Crystal record: Hf4Zr2S3 (P-1)

This crystal was built from Zr2S (P-3m1) by replacing 66.7% of the Zr by Hf in an ordered pattern.

How was it computed?
We optimised the atoms and lattice with plane-wave r2SCAN, keeping the symmetry. For comparison we relaxed it with the hybrid HSE06, PBEsol and the machine-learned potential PET-MAD-S 1.6.

Computing times, on virtual CPUs of a shared AMD EPYC server
Method | k-points | One run
r2SCAN | 7×7×7 | 2.1 min on 2 CPUs
PBEsol | 7×7×7 | 2.8 min on 1 CPU
r2SCAN+D3(BJ) | 7×7×7 | 68 s on 2 CPUs
HSE06 | 7×7×7 | 86 s on 12 CPUs
PET-MAD-S 1.6 | n/a | under 1 s on 1 CPU
One run is the wall time to compute the 9-atom cell from scratch, at fixed geometry with those k-points, plus any analysis of its bands, orbitals and charges, which differs between methods.

The formation energy's elemental references include the S8 molecule. HSE06 tends to make a metal's bands too wide and its moments too large, so a GGA is often nearer to measurement. The density of states is a broadened average over interpolated bands, and can be 20% or more from the value at the Fermi level itself.

What does the calculation predict?
Property | r2SCAN | HSE06 | PBEsol | PET-MAD-S 1.6
Formation energy (eV/atom) | −1.189 | −1.173 | −1.128 | −1.206
Volume per atom (Å³) | 19.64 | 19.54 | 19.08 | 19.66
Bulk modulus (GPa) | 135 | n/a | 140 | 127
Density of states within 0.4 eV of E_F (states/eV per atom) | 0.32 | 0.25 | 0.41 | n/a
Shear modulus (GPa) | 63 | n/a | 58 | 71
Debye temperature from elasticity (K) | 320 | n/a | 306 | 339

It has no band gap in r2SCAN, and the states at the Fermi level are mainly Hf d and Zr d. It has none in HSE06 either.

What is known of its stability?
At 0 K, PBEsol finds no imaginary vibration at the zone centre.

Where are the atoms?
The crystal is triclinic, P-1 (No. 2), with a = 5.993 Å, b = 5.993 Å, c = 6.651 Å, α = 90.0°, β = 116.8°, γ = 120.0°. Its sites are S 1a (0, 0, 0), 2i (0.330, 0.661, 0.000); Hf 2i (0.193, 0.429, 0.292), 2i (0.140, 0.235, 0.709); Zr 2i (0.528, 0.097, 0.289).